Relaxed structures: Ga3Sb2As

Biaxial strain was applied to Ga3Sb2As in the (0001) plane. Positive strain is tensile. Indices refer to the conventional cell of the ordered crystal (P3m1). On the cubic axes of the simpler crystal in which Sb and As aren't told apart, (0001) is of the type {111}. The atoms and the rest of the lattice relaxed, so that the only stress is the imposed one.

Ga3Sb2As (P3m1), -1.5% biaxial strain in the (0001) plane, relaxed in PBEsol (GPAW):
{"group": "P3m1", "cell": {"a": 4.165, "c": 10.434}, "sites": [["As", "1a", 0, 0, 0.4174], ["Ga", "1a", 0, 0, 0.6536], ["Ga", "1b", "1/3", "2/3", 0.9982], ["Ga", "1c", "2/3", "1/3", 0.3444], ["Sb", "1b", "1/3", "2/3", 0.7459], ["Sb", "1c", "2/3", "1/3", 0.0906]]}

Ga3Sb2As (P3m1), -0.75% biaxial strain in the (0001) plane, relaxed in PBEsol (GPAW):
{"group": "P3m1", "cell": {"a": 4.196, "c": 10.393}, "sites": [["As", "1a", 0, 0, 0.417], ["Ga", "1a", 0, 0, 0.6542], ["Ga", "1b", "1/3", "2/3", 0.9988], ["Ga", "1c", "2/3", "1/3", 0.3449], ["Sb", "1b", "1/3", "2/3", 0.7453], ["Sb", "1c", "2/3", "1/3", 0.0899]]}

Ga3Sb2As (P3m1), +0.75% biaxial strain in the (0001) plane, relaxed in PBEsol (GPAW):
{"group": "P3m1", "cell": {"a": 4.26, "c": 10.312}, "sites": [["As", "1a", 0, 0, 0.4161], ["Ga", "1a", 0, 0, 0.6554], ["Ga", "1b", "1/3", "2/3", 0], ["Ga", "1c", "2/3", "1/3", 0.3458], ["Sb", "1b", "1/3", "2/3", 0.7441], ["Sb", "1c", "2/3", "1/3", 0.0886]]}

Ga3Sb2As (P3m1), +1.5% biaxial strain in the (0001) plane, relaxed in PBEsol (GPAW):
{"group": "P3m1", "cell": {"a": 4.291, "c": 10.272}, "sites": [["As", "1a", 0, 0, 0.4156], ["Ga", "1a", 0, 0, 0.656], ["Ga", "1b", "1/3", "2/3", 0.0006], ["Ga", "1c", "2/3", "1/3", 0.3462], ["Sb", "1b", "1/3", "2/3", 0.7435], ["Sb", "1c", "2/3", "1/3", 0.0879]]}

Ga3Sb2As (P3m1), +1.5% biaxial strain in the (0001) plane, other dimensions held, relaxed in PBEsol (GPAW):
{"group": "P3m1", "cell": {"a": 4.291, "c": 10.353}, "sites": [["As", "1a", 0, 0, 0.4162], ["Ga", "1a", 0, 0, 0.6557], ["Ga", "1b", "1/3", "2/3", 0.0002], ["Ga", "1c", "2/3", "1/3", 0.3458], ["Sb", "1b", "1/3", "2/3", 0.7439], ["Sb", "1c", "2/3", "1/3", 0.0883]]}
